Relaxed structures: CrSiTe3

In CrSiTe3, one Si atom in 6 was replaced by Al, Ga or Bi. All runs used one cell of 30 atoms, in which the atoms and the lattice relaxed.

CrSiTe3 (R-3), spin-polarized, relaxed in PBE+D3(BJ) (GPAW):
{"group": "R-3", "cell": {"a": 6.743, "c": 19.823}, "sites": [["Cr", "6c", 0, 0, 0.3348], ["Si", "6c", 0, 0, 0.0574], ["Te", "18f", 0.0042, 0.3672, 0.914]]}

Al substituting for Si in CrSiTe3 (R-3), 1 in 6, spin-polarized, relaxed in PBE+D3(BJ) (GPAW):
30
Lattice="-6.7974 0 0 -3.3987 -5.8867 0 0 0 19.1567" pbc="T T T"
Cr -6.797 -3.924 0.024
Cr -3.399 -1.962 0.074
Si 0 0 1.016
Te -5.842 -5.867 1.699
Te -8.957 -3.78 1.699
Te -5.593 -2.126 1.699
Te -4.327 -3.942 4.685
Te -1.22 -1.777 4.685
Te -4.649 -0.168 4.685
Si -6.797 -3.924 5.236
Cr -3.399 -1.962 6.33
Cr 0 0 6.381
Si -6.797 -3.924 7.506
Te -2.479 -3.902 8.033
Te -5.539 -1.789 8.033
Te -2.179 -0.196 8.033
Te -8.006 -5.693 11.121
Te -4.661 -4.087 11.121
Te -7.725 -1.993 11.121
Si -3.399 -1.962 11.674
Cr -6.797 -3.924 12.83
Cr 0 0 12.755
Si -3.399 -1.962 13.948
Te -5.531 -5.716 14.473
Te -8.982 -4.125 14.473
Te -5.879 -1.932 14.473
Te -4.681 -3.632 17.526
Te -1.312 -2.238 17.526
Te -4.203 -0.017 17.526
Al 0 0 17.805

Ga substituting for Si in CrSiTe3 (R-3), 1 in 6, spin-polarized, relaxed in PBE+D3(BJ) (GPAW):
30
Lattice="-6.7864 0 0 -3.3932 -5.8772 0 0 0 19.251" pbc="T T T"
Cr -6.786 -3.918 0.006
Cr -3.393 -1.959 0.06
Si 0 0 1.061
Te -5.844 -5.855 1.703
Te -8.935 -3.766 1.703
Te -5.58 -2.133 1.703
Te -4.318 -3.937 4.722
Te -1.218 -1.771 4.722
Te -4.644 -0.17 4.722
Si -6.786 -3.918 5.274
Cr -3.393 -1.959 6.371
Cr 0 0 6.425
Si -6.786 -3.918 7.544
Te -2.475 -3.895 8.079
Te -5.528 -1.786 8.079
Te -2.176 -0.196 8.079
Te -7.995 -5.683 11.171
Te -4.653 -4.083 11.171
Te -7.71 -1.989 11.171
Si -3.393 -1.959 11.726
Cr 0 0 12.81
Cr -6.786 -3.918 12.882
Si -3.393 -1.959 13.999
Te -5.523 -5.705 14.53
Te -8.965 -4.119 14.53
Te -5.871 -1.931 14.53
Te -4.674 -3.621 17.597
Te -1.314 -2.237 17.597
Te -4.192 -0.019 17.597
Ga 0 0 17.953

Bi substituting for Si in CrSiTe3 (R-3), 1 in 6, spin-polarized, relaxed in PBE+D3(BJ) (GPAW):
30
Lattice="-6.7848 0 0 -3.3924 -5.8758 0 0 0 19.9191" pbc="T T T"
Cr -6.785 -3.917 0.275
Cr -3.392 -1.959 0.315
Si 0 0 0.783
Te -5.712 -5.856 1.834
Te -9 -3.877 1.834
Te -5.642 -2.018 1.834
Te -4.324 -3.926 4.96
Te -1.223 -1.782 4.96
Te -4.63 -0.168 4.96
Si -6.785 -3.917 5.536
Cr -3.392 -1.959 6.632
Cr 0 0 6.662
Si -6.785 -3.917 7.809
Te -2.475 -3.902 8.345
Te -5.534 -1.781 8.345
Te -2.168 -0.193 8.345
Te -7.993 -5.689 11.522
Te -4.646 -4.078 11.522
Te -7.715 -1.985 11.522
Si -3.392 -1.959 12.108
Cr -6.785 -3.917 13.234
Cr 0 0 13.171
Si -3.392 -1.959 14.388
Te -5.523 -5.699 14.909
Te -8.959 -4.119 14.909
Te -5.872 -1.934 14.909
Bi 0 0 17.958
Te -4.852 -3.319 18.43
Te -1.484 -2.543 18.43
Te -3.84 -0.014 18.43
